Computed properties of Ta2Nb2WAs5 (Cm)

This crystal was built from Ta2Nb2WN5 (Cm; itself made from TaN by substitution) by replacing N by As.

Method
We optimised the atoms and lattice with plane-wave PBE, keeping the symmetry. For comparison we relaxed it with the machine-learned potential MACE-MPA-0 and r2SCAN.

Computing times, on virtual CPUs of a shared Intel Xeon (Granite Rapids) server
Method | k-points | One run
PBE | 9×5×9 | 4.3 min on 2 CPUs
r2SCAN | 9×5×9 | 2 min on 4 CPUs
MACE-MPA-0 | n/a | under 1 s on 1 CPU
One run is the wall time to compute the 10-atom cell from scratch, at fixed geometry with those k-points, plus any analysis of its bands, orbitals and charges, which differs between methods.

The density of states is a broadened average over interpolated bands, and can be 20% or more from the value at the Fermi level itself.

Structure
The crystal is monoclinic (Cm). Its primitive cell in JSON:
{"lattice_angstrom": [[0.7759, -3.3205, 0.0], [0.7459, 0.1743, 6.7971], [-7.6992, -0.048, -0.0974]], "species": ["As", "As", "As", "As", "As", "Nb", "Nb", "Ta", "Ta", "W"], "fractional": [[0.4691, 0.8657, 0.9382], [0.8665, 0.4659, 0.733], [0.2653, 0.0677, 0.5305], [0.6656, 0.6709, 0.3312], [0.0668, 0.2635, 0.1335], [0.3011, 0.7023, 0.6021], [0.6992, 0.3005, 0.3983], [0.8994, 0.0982, 0.7987], [0.5004, 0.4991, 0.0008], [0.1001, 0.8996, 0.2002]]}

Properties
Property | Method and value
Formation energy (eV/atom) | PBE gives −0.475, MACE-MPA-0 gives −0.433, r2SCAN gives −0.563
Volume per atom (Å³) | PBE gives 17.38, MACE-MPA-0 gives 17.11, r2SCAN gives 17.18
Bulk modulus (GPa) | MACE-MPA-0 gives 188
Density of states at E_F (states/eV per atom) | PBE gives 0.29, r2SCAN gives 0.26

It has no band gap in PBE, and the states at the Fermi level are mainly Nb d, Ta d and W d.

Stability
At 0 K, MACE-MPA-0 finds no imaginary vibration in a supercell of 80 atoms.